AuAg2In (Pmmm)

The starting structure is a calculated one from the Alexandria database (agm003166298).

Method
r2SCAN: meta-GGA DFT (our DFT code), gave the structure
PBEsol: plane-wave DFT (our DFT code), relaxed for itself

Computing times, on virtual CPUs of a shared AMD EPYC server
Method | k-points | One run
r2SCAN (our DFT code) | 10×10×10 | 66 s on 1 CPU
PBEsol (our DFT code) | 10×10×10 | 29 s on 1 CPU
TPSS (VASP) | 10×10×10 | not given
OFR2 (VASP) | 10×10×10 | not given
HSE06 (our DFT code) | 8×8×8 | 49 s on 4 CPUs
One run is the wall time to compute the 4-atom cell from scratch, at fixed geometry with those k-points, plus any analysis of its bands, orbitals and charges, which differs between methods.

To within 0.02 Å, the relaxed crystal has the higher symmetry P4/mmm. In a test of crystals so near a higher symmetry, about one in twenty had stopped over 1 meV per atom short of its minimum. The plasma energy is the unscreened one, from the bands' slopes on the Fermi surface, which was sampled on a fine grid of its own, and not on the k-mesh. It is not the plasmon's energy, which is shifted by transitions between bands. Among metals that have been measured, Drude fits to optical data mostly come within 10% of such values for simple and noble metals. They are up to about 40% lower for transition metals and their compounds, and lower still for strongly correlated ones. The mean over directions is a root mean square. Spin-orbit coupling can matter with Au: in tests on metals with 5d elements, it lowered the plasma energy by 5% typically and 17% at most. The resistivity is only the part that phonons cause in a perfect, ordered crystal, by the Boltzmann equation with harmonic phonons and no thermal expansion. In tests, half of 74 compounds measured 1.1 to 2 times r2SCAN's value, or 1.2 to 2.1 times PBEsol's, in part from their defects. A quarter measured more, carbides often several times as much, and a few about a third less than was computed. Spin-orbit coupling is left out, and can matter with Au: in tests with Ta, W, Re, Ir and Pt, leaving it out put the resistivity 4 to 36% low. The mean over directions is the inverse of the mean conductivity, and is near a polycrystal's value.

Structure
The crystal is orthorhombic (Pmmm). Its primitive cell in extended XYZ format, in Å:
4
Lattice="4.1067 0 0 0 4.1052 0 0 0 4.3584" pbc="T T T"
Ag 0 0 0.335
Ag 2.053 2.053 0.335
In 2.053 0 2.514
Au 0 2.053 2.514

Properties
Property | Method and value
Formation energy (eV/atom) | r2SCAN gives −0.114, PBEsol gives −0.115
Volume per atom (Å³) | r2SCAN gives 18.37, PBEsol gives 17.78
Resistivity from phonons at 300 K (mean over directions), in μΩ cm | r2SCAN gives 6.59, PBEsol gives 5.89
Drude plasma energy (mean over directions), in eV | r2SCAN gives 8.60, PBEsol gives 8.37

It has no band gap in r2SCAN. It has none in HSE06 either.

Stability
At 0 K, r2SCAN finds no imaginary vibration in a supercell of 108 atoms.